Relaxed structures: LaPdRuSn2

A uniaxial stress strained LaPdRuSn2 along [001]. Positive strain is tensile. The atoms and the rest of the lattice relaxed, so that the only stress is the imposed one.

LaPdRuSn2 (I-4m2), -1.6% uniaxial strain along [001], relaxed in PBE (GPAW):
{"group": "I-4m2", "cell": {"a": 4.493, "c": 11.289}, "sites": [["La", "2a", 0, 0, 0], ["Pd", "2c", 0, 0.5, 0.25], ["Ru", "2d", 0, 0.5, 0.75], ["Sn", "4e", 0, 0, 0.3722]]}

LaPdRuSn2 (I-4m2), -0.8% uniaxial strain along [001], relaxed in PBE (GPAW):
{"group": "I-4m2", "cell": {"a": 4.476, "c": 11.381}, "sites": [["La", "2a", 0, 0, 0], ["Pd", "2c", 0, 0.5, 0.25], ["Ru", "2d", 0, 0.5, 0.75], ["Sn", "4e", 0, 0, 0.3726]]}

LaPdRuSn2 (I-4m2), +0.8% uniaxial strain along [001], relaxed in PBE (GPAW):
{"group": "I-4m2", "cell": {"a": 4.444, "c": 11.564}, "sites": [["La", "2a", 0, 0, 0], ["Pd", "2c", 0, 0.5, 0.25], ["Ru", "2d", 0, 0.5, 0.75], ["Sn", "4e", 0, 0, 0.3733]]}

LaPdRuSn2 (I-4m2), +1.6% uniaxial strain along [001], relaxed in PBE (GPAW):
{"group": "I-4m2", "cell": {"a": 4.43, "c": 11.656}, "sites": [["La", "2a", 0, 0, 0], ["Pd", "2c", 0, 0.5, 0.25], ["Ru", "2d", 0, 0.5, 0.75], ["Sn", "4e", 0, 0, 0.3734]]}

LaPdRuSn2 (I-4m2), +1.6% uniaxial strain along [001], other dimensions held, relaxed in PBE (GPAW):
{"group": "I-4m2", "cell": {"a": 4.459, "c": 11.656}, "sites": [["La", "2a", 0, 0, 0], ["Pd", "2c", 0, 0.5, 0.25], ["Ru", "2d", 0, 0.5, 0.75], ["Sn", "4e", 0, 0, 0.3727]]}
